Ca6AgAuSn4 (I4/mmm)

Ca6AgAuSn4 was derived from Ca3AgIn2 (P4/mmm) by replacing 50% of the Ag by Au in an ordered pattern, then replacing In by Sn.

Structure relaxed by PBEsol in a DFT program. Relaxed separately: the hybrid HSE06 and the machine-learned potential PET-OMat-S.

Computing times, on virtual CPUs of a shared Intel Xeon server
Method | k-points | One run
PBEsol | 6×6×6 | 2.8 min on 1 CPU
r2SCAN | 6×6×6 | 3.3 min on 1 CPU
HSE06 | 6×6×6 | 1.8 min on 16 CPUs
HSEsol | 6×6×6 | 3.9 min on 12 CPUs
PET-OMat-S | n/a | under 1 s on 1 CPU
One run is the wall time to compute the 12-atom cell from scratch, at fixed geometry with those k-points, plus any analysis of its bands, orbitals and charges, which differs between methods.

PBEsol: This metal's shear constants change too much with the k-mesh or smearing to give. HSE06 tends to make a metal's bands too wide and its moments too large, so a GGA is often nearer to measurement. The density of states is a broadened average over interpolated bands, and can be 20% or more from the value at the Fermi level itself.

The crystal is tetragonal (I4/mmm). Its primitive cell in POSCAR format:
Ca6AgAuSn4
1.0
-3.5179 3.5179 0
-3.5179 -3.5179 0
3.5179 0 12.4955
Ca Au Ag Sn
6 1 1 4
Direct
0 0 0
0.5 0.5 0
0.1764 0.1764 0.3528
0.6764 0.6764 0.3528
0.3236 0.3236 0.6472
0.8236 0.8236 0.6472
0.25 0.75 0.5
0.75 0.25 0.5
0.0887 0.5887 0.1774
0.5892 0.0892 0.1784
0.4113 0.9113 0.8226
0.9108 0.4108 0.8216

At 0 K, PBEsol finds no imaginary vibration at the zone centre, though PET-OMat-S finds it unstable, with imaginary vibration in a supercell of 48 atoms (down to 31i cm⁻¹).

Property | Method and value
Formation energy (eV/atom) | PBEsol gives −0.642, HSE06 gives −0.585, PET-OMat-S gives −0.611
Volume per atom (Å³) | PBEsol gives 25.77, HSE06 gives 27.10, PET-OMat-S gives 27.25
Bulk modulus (GPa) | PBEsol gives 45, PET-OMat-S gives 37
Density of states within 0.4 eV of E_F (states/eV per atom) | PBEsol gives 0.46, HSE06 gives 0.40

It has no band gap in PBEsol, and the states at the Fermi level are mainly Sn p and Ca d. It has none in HSE06 or HSEsol either.